Relaxed structures: In2B5N7

The amount of Cd in In2B5N7 was varied, by putting it in place of one In atom (site 2 of 2) in cells of 42 and 28 atoms. In each cell the atoms and the lattice relaxed.

In2B5N7 (Cm), relaxed in HSE06 (doubtful: this method may have relaxed the cell to another structure than the given one):
{"group": "Cm", "cell": {"a": 14.063, "b": 2.713, "c": 6.56, "beta": 113.28}, "sites": [["B", "2a", 0.0369, 0, 0.9892], ["B", "2a", 0.0779, 0.5, 0.6942], ["B", "2a", 0.1405, 0, 0.4302], ["B", "2a", 0.2098, 0.5, 0.1615], ["B", "2a", 0.2268, 0, 0.8312], ["In", "2a", 0.364, 0.5, 0.6527], ["In", "2a", 0.4224, 0, 0.2419], ["N", "2a", 0.0383, 0, 0.7496], ["N", "2a", 0.0844, 0.5, 0.4671], ["N", "2a", 0.1491, 0, 0.1916], ["N", "2a", 0.2065, 0.5, 0.9161], ["N", "2a", 0.245, 0, 0.6344], ["N", "2a", 0.3254, 0.5, 0.3091], ["N", "2a", 0.4729, 0, 0.9812]]}

Cd substituting for In (site 2 of 2) in In2B5N7 (Cm), 16.7% Cd, spin-polarized, relaxed in r2SCAN:
42
Lattice="-2.7321 0 6.0387 7.1036 -4.0189 0.2523 7.1036 4.0189 0.2523" pbc="T T T"
B 2.525 1.34 1.026
B 2.588 -1.341 1.149
N 1.609 -0.004 1.232
B 9.692 0.002 1.402
N 8.713 -1.336 1.484
N 8.727 1.34 1.496
In 5.311 -0.023 1.556
In 5.311 2.702 1.556
In 5.348 -2.679 1.756
N 3.783 1.34 1.888
N 3.755 -1.335 2.187
N 10.859 -0.004 2.439
B 0.806 0.004 2.651
B 7.91 -1.344 2.903
B 7.903 1.34 2.901
N 7.029 -2.679 3.112
N 6.986 0.005 3.053
N 6.986 2.674 3.053
N 1.66 -0.034 3.925
Cd 3.383 1.34 3.993
N 8.763 -1.305 4.177
N 8.771 1.34 4.205
In 3.355 -1.31 4.251
B 6.163 0.005 4.279
B 6.163 2.674 4.279
B 6.36 -2.679 4.503
N -1.458 -0.027 4.549
In 10.459 -0.029 4.503
N 5.645 -1.313 4.801
N 5.689 1.34 4.798
B 0.919 -0.041 5.143
B 8.023 -1.299 5.396
B 8.04 1.34 5.455
N 0.371 1.34 5.58
N 0.628 -1.336 5.825
B -2.138 -0.026 5.997
N 7.731 -0.004 6.078
N 4.069 -2.679 6.192
B 4.966 -1.314 6.249
N 4.088 -0.009 6.163
B 4.946 1.34 6.203
N 4.088 2.688 6.163

Cd substituting for In (site 2 of 2) in In2B5N7 (Cm), 16.7% Cd, spin-polarized, relaxed in PBEsol:
42
Lattice="-2.7327 0 6.0273 7.0881 -4.0128 0.2441 7.0881 4.0128 0.2441" pbc="T T T"
B 2.513 1.338 1.024
B 2.571 -1.339 1.138
N 1.603 -0.003 1.228
B 9.659 0.002 1.382
N 8.691 -1.334 1.472
In 5.301 -0.021 1.548
N 8.701 1.338 1.479
In 5.301 2.696 1.548
In 5.337 -2.675 1.737
N 3.769 1.338 1.891
N 3.741 -1.336 2.165
N 10.83 -0.002 2.409
B 0.802 0.003 2.639
B 7.89 -1.341 2.883
B 7.884 1.338 2.88
N 6.976 0.004 3.039
N 6.976 2.671 3.039
N 7.014 -2.675 3.097
N 1.653 -0.03 3.914
Cd 3.373 1.338 3.987
In 3.348 -1.308 4.228
N 8.741 -1.308 4.158
N 8.747 1.338 4.182
B 6.159 0.003 4.276
B 6.159 2.672 4.276
B 6.346 -2.675 4.49
N -1.456 -0.023 4.544
In 10.436 -0.03 4.472
N 5.632 -1.315 4.788
N 5.677 1.338 4.788
B 0.908 -0.038 5.135
B 7.996 -1.299 5.379
B 8.005 1.338 5.43
N 0.363 1.338 5.575
N 0.603 -1.335 5.805
B -2.14 -0.021 5.986
N 7.691 -0.003 6.049
N 4.077 -0.01 6.143
N 4.077 2.685 6.143
N 4.061 -2.675 6.174
B 4.948 -1.317 6.23
B 4.931 1.338 6.186

Cd substituting for In (site 2 of 2) in In2B5N7 (Cm), 25% Cd, relaxed in r2SCAN:
28
Lattice="0.0056 5.3318 0.0034 2.7361 -0.0011 -6.0451 -7.133 -1.3409 -0.2616" pbc="T T T"
B -1.856 -0.005 -5.263
B -1.797 2.66 -5.152
N -2.768 1.337 -5.061
N -2.774 3.988 -5.069
In 0.935 3.974 -4.736
In 1.011 1.335 -4.587
N -0.608 0.003 -4.365
N -0.624 2.658 -4.099
B -3.583 1.328 -3.641
B -3.58 3.993 -3.648
N -4.52 2.663 -3.502
N -4.467 -0.006 -3.441
N -2.723 1.358 -2.367
N -2.72 3.954 -2.369
B -5.353 2.667 -2.273
Cd -0.988 -0.014 -2.247
B -5.156 -0.005 -2.069
In -1.008 2.647 -1.999
N -5.847 3.977 -1.75
N -5.841 1.352 -1.74
B -3.457 1.355 -1.141
B -3.463 3.96 -1.149
N -3.987 -0.007 -0.685
N -3.748 2.66 -0.465
B -6.525 1.348 -0.287
B -6.566 3.984 -0.343
N -0.278 1.363 -0.094
N -0.288 3.985 -0.114

Cd substituting for In (site 2 of 2) in In2B5N7 (Cm), 25% Cd, relaxed in PBEsol:
28
Lattice="0.009 5.3235 0.0054 2.7377 -0.0016 -6.0321 -7.1189 -1.3436 -0.253" pbc="T T T"
B -1.855 -0.009 -5.248
B -1.794 2.653 -5.137
N -2.764 3.979 -5.052
N -2.757 1.331 -5.043
In 0.945 3.968 -4.723
In 1.016 1.331 -4.576
N -0.607 0.001 -4.353
N -0.62 2.653 -4.094
B -3.571 1.323 -3.631
B -3.566 3.982 -3.637
N -4.496 2.655 -3.486
N -4.449 -0.009 -3.425
N -2.712 1.349 -2.357
N -2.707 3.943 -2.359
B -5.326 2.661 -2.25
Cd -0.982 -0.022 -2.245
B -5.131 -0.008 -2.044
In -0.993 2.635 -1.997
N -5.82 1.347 -1.722
N -5.829 3.97 -1.734
B -3.454 1.349 -1.132
B -3.456 3.948 -1.137
N -3.989 -0.011 -0.681
N -3.752 2.65 -0.459
B -6.509 1.343 -0.276
B -6.549 3.977 -0.33
N -0.273 1.365 -0.093
N -0.281 3.983 -0.113
